Orthorhombic Ca2CdZnSe4 from first principles

This crystal was built from Mg2CdZnTe4 (Amm2; itself made from MgCdTe2 by substitution) by replacing Te by Se, then replacing Mg by Ca.

Our DFT code relaxed the cell in r2SCAN, with our DFT code's soft PAW datasets, plane waves to 500 eV, Gaussian smearing of 0.02 eV. That geometry also served for the hybrid HSE06 (our DFT code) and PBEsol+SOC (GPAW). A copy was also relaxed with PBEsol (our DFT code).

Computing times, on virtual CPUs of a shared AMD EPYC server
Method | k-points | One run
r2SCAN (our DFT code) | 6×4×4 | 95 s on 1 CPU
PBEsol (our DFT code) | 6×4×4 | 56 s on 1 CPU
PBEsol+SOC (GPAW) | 6×4×4 | not given
r2SCAN+D4 (our DFT code) | 6×4×4 | 48 s on 1 CPU
rMGGAC (VASP) | 6×4×4 | not given
HSE06 (our DFT code) | 4×2×2 | 71 s on 1 CPU
RS-DDH (VASP) | 4×2×2 | not given
One run is the wall time to compute the 8-atom cell from scratch, at fixed geometry with those k-points, plus any analysis of its bands, orbitals and charges, which differs between methods. One run of RS-DDH (VASP) leaves out the run for its permittivity.

The crystal is orthorhombic, Amm2 (No. 38), with a = 4.351 Å, b = 8.735 Å, c = 12.714 Å. Its sites are Ca 4e (1/2, 0.252, 0.2500); Zn 2a (0, 0, 0.5013); Cd 2a (0, 0, 0.9972); Se 2b (1/2, 0, 0.1158), 4d (0, 0.236, 0.3900), 2b (1/2, 0, 0.6056). Ca has 4 Se at 2.78 to 2.84 Å; Zn has 4 Se at 2.50 to 2.55 Å; Cd has 4 Se at 2.65 to 2.68 Å.

At 0 K, r2SCAN finds no imaginary vibration at the zone centre.

Property | Method and value
Band gap (eV) | r2SCAN gives 1.99, HSE06 gives 2.49, PBEsol gives 1.46, PBEsol+SOC gives 1.33
Formation energy (eV/atom) | r2SCAN gives −1.348, PBEsol gives −1.113
Volume per atom (Å³) | r2SCAN gives 30.20, PBEsol gives 29.46
Mean static permittivity | r2SCAN gives 8.2, PBEsol gives 8.7
Bulk modulus (GPa) | PBEsol gives 43
Harmonic-mean electron mass (m_e) | r2SCAN gives 0.218, PBEsol gives 0.191
Harmonic-mean hole mass (m_e) | r2SCAN gives 1.60, PBEsol gives 1.45
Mean electronic permittivity | r2SCAN gives 4.91, PBEsol gives 5.56
Shear modulus (GPa) | PBEsol gives 5

In r2SCAN the gap is indirect; the valence edge is mainly Se p.